Orthorhombic AuCu4Mg3Zn from first principles

AuCu4Mg3Zn was derived from AuCu4Zn4 (I4/mmm) by replacing 75% of the Zn by Mg in an ordered pattern.

r2SCAN: meta-GGA DFT (our DFT code), gave the structure
HSE06: hybrid DFT (our DFT code), relaxed for itself
SevenNet-l3i5: machine-learned potential, relaxed for itself

Computing times, on virtual CPUs of a shared AMD EPYC server
Method | k-points | One run
r2SCAN (our DFT code) | 9×9×9 | 3.5 min on 1 CPU
r2SCAN (VASP) | 9×9×9 | not given
HSE06 (our DFT code) | 9×9×9 | 69 s on 16 CPUs
SevenNet-l3i5 | n/a | under 1 s on 1 CPU
One run is the wall time to compute the 9-atom cell from scratch, at fixed geometry with those k-points, plus any analysis of its bands, orbitals and charges, which differs between methods.

HSE06 tends to make a metal's bands too wide and its moments too large, so a GGA is often nearer to measurement. The density of states is a broadened average over interpolated bands, and can be 20% or more from the value at the Fermi level itself.

The crystal is orthorhombic (Fmm2). Its primitive cell in extended XYZ format, in Å:
9
Lattice="-4.2525 4.2525 1.8759 4.2525 -4.2525 1.8759 4.145 4.145 -1.8759" pbc="T T T"
Cu 2.917 -0.016 0
Cu 1.189 4.152 1.876
Cu -0.016 2.917 0
Cu 4.152 1.189 1.876
Mg 2.709 2.709 0
Mg 1.421 -1.371 1.876
Mg -1.371 1.421 1.876
Zn 1.405 1.405 1.876
Au 0.029 0.029 0

Property | Method and value
Formation energy (eV/atom) | r2SCAN gives −0.116, HSE06 gives −0.142, SevenNet-l3i5 gives −0.157
Volume per atom (Å³) | r2SCAN gives 14.70, HSE06 gives 15.21, SevenNet-l3i5 gives 15.06
Bulk modulus (GPa) | SevenNet-l3i5 gives 86
Density of states within 0.4 eV of E_F (states/eV per atom) | r2SCAN gives 0.28, HSE06 gives 0.24

It has no band gap in r2SCAN. It has none in HSE06 either.

At 0 K, SevenNet-l3i5 finds no imaginary vibration in a supercell of 72 atoms. Its r2SCAN energy of mixing from AuCu4Zn4 and AuCu4Mg4 in the I4/mmm structure is −9 meV/atom.